Monoclinic C2P4O4Se3 from first principles

C2P4O4Se3 was derived from C2N4O4S3 (C2/c) by replacing S by Se, then replacing N by P.

Method
Structure relaxed by r2SCAN+D3(BJ) in our DFT code. Relaxed separately: the hybrid HSE06+D3 (VASP) and rVV10 (our DFT code).

Computing times, on virtual CPUs of a shared AMD EPYC server
Method | k-points | One run
r2SCAN+D3(BJ) (our DFT code) | 3×3×3 | 46 s on 2 CPUs
r2SCAN+D3(BJ) (VASP) | 3×3×3 | not given
rVV10 (our DFT code) | 3×3×3 | 77 s on 1 CPU
r2SCAN+D4 (our DFT code) | 3×3×3 | 25 s on 2 CPUs
HSE06+D3 (VASP) | 2×2×2 | not given
r2SCANh (VASP) | 2×2×2 | not given
One run is the wall time to compute the 26-atom cell from scratch, at fixed geometry with those k-points, plus any analysis of its bands, orbitals and charges, which differs between methods. Semilocal runs correct the energies, forces and stresses of HSE06+D3 (VASP) for a coarse k-mesh, and a single run's time leaves them out.

An atom moved by 0.9 Å as the cell relaxed, so its bonds may not be those that it was built with. The cell's proportions changed by 81% as it relaxed. A machine-learned potential finds that this structure, once disturbed, distorts and gains at least 5 meV per atom. The formation energy's elemental references include diamond-cubic C and orthorhombic P. HSE06+D3 (VASP): In tests on layered crystals, this functional mostly had a layer's own lattice within 1%, but put the layers 2 to 3% too far apart. The HSE06+D3 k-mesh is coarse, which can put its gap about 0.05 eV off.

Structure
data_C2P4O4Se3
_symmetry_space_group_name_H-M 'C2/c'
_symmetry_Int_Tables_number 15
_cell_length_a 14.579
_cell_length_b 9.629
_cell_length_c 8.604
_cell_angle_alpha 90
_cell_angle_beta 123.61
_cell_angle_gamma 90
loop_
_atom_site_label
_atom_site_fract_x
_atom_site_fract_y
_atom_site_fract_z
C1 0.0408 0.3121 0.2347
P1 0.0773 0.0339 0.627
P2 0.074 0.4661 0.155
O1 0.3175 0.0279 0.2256
O2 0.4657 0.0686 0.0609
Se1 0.1466 0.1763 0.2633
Se2 0 0.1535 0.75

Properties
Property | r2SCAN+D3(BJ) | HSE06+D3 | rVV10
Band gap (eV) | 0.83 | 1.46 | 0.61
Formation energy (eV/atom) | −0.610 | n/a | −0.564
Volume per atom (Å³) | 19.35 | 20.39 | 19.66
Harmonic-mean electron mass (m_e) | n/a | 0.937 | n/a

In r2SCAN+D3(BJ) the gap is direct; the valence edge is mainly Se p and P p.

Stability
At 0 K, rVV10 finds it unstable, with imaginary vibration at the zone centre (down to 38i cm⁻¹).